Relaxed structures: CsCdF3

The amount of Au in strained CsCdF3 was varied, by putting it in place of one Cd atom in cells of 35 and 20 atoms. In each cell the atoms and the lattice normal to the strained plane relaxed.

Au substituting for Cd in CsCdF3 (R-3m), under +3% of biaxial strain in the (111) plane (on the ordered crystal's own axes), 14.3% Au, spin-polarized, relaxed in PBE (VASP):
35
Lattice="0.0024 0.1198 -7.737 3.3194 -9.6245 2.7272 -9.9613 1.877 2.5523" pbc="T T T"
F 1.617 -6.579 -5.165
F -4.904 -0.836 -5.148
F -1.583 -0.847 -5.093
Cs -0.01 -3.735 -5.018
Cd -6.607 0.072 -3.884
Au 0.001 0.06 -3.875
Cd -3.32 -5.694 -3.785
F -4.968 -4.698 -2.634
F -6.631 -1.806 -2.561
F -4.979 0.998 -2.599
F -3.403 -7.649 -2.458
Cs 0.091 -7.602 -2.495
F -1.69 -4.864 -2.451
F 1.661 -4.752 -2.511
Cs -3.227 -1.907 -2.535
F -8.369 1.033 -2.519
F -0.046 -2.124 -2.36
Cd -6.637 -3.71 -1.335
Cd -0.002 -3.917 -1.135
F -6.594 -5.503 -0.11
F 1.729 -8.661 0.049
F -4.949 -2.764 -0.019
Cs -6.73 -0.026 0.025
F -3.236 0.021 -0.012
Cs 0 0 -0.006
F -0.008 -5.821 0.091
Cs -3.413 -5.72 0.065
F -1.672 -2.929 0.164
Cd -3.32 -1.933 1.315
Cd -0.032 -7.7 1.415
Cs -6.629 -3.893 2.548
F -5.057 -6.781 2.623
F -3.321 -3.874 2.634
F -1.735 -6.792 2.679
F -8.256 -1.049 2.695

Au substituting for Cd in CsCdF3 (R-3m), under +3% of biaxial strain in the (111) plane (on the ordered crystal's own axes), 25% Au, spin-polarized, relaxed in PBE (VASP):
{"group": "C2/m", "cell": {"a": 9.511, "b": 13.281, "c": 7.805, "beta": 126.37}, "sites": [["Au", "2a", 0, 0, 0], ["Cd", "2b", 0, 0.5, 0], ["Cd", "4f", 0.25, 0.25, 0.5], ["Cs", "2c", 0, 0, 0.5], ["Cs", "2d", 0, 0.5, 0.5], ["Cs", "4e", 0.25, 0.25, 0], ["F", "4h", 0, 0.2495, 0.5], ["F", "4i", 0.222, 0.5, 0.9972], ["F", "8j", 0.1205, 0.1191, 0.2396], ["F", "8j", 0.1299, 0.369, 0.2588]]}
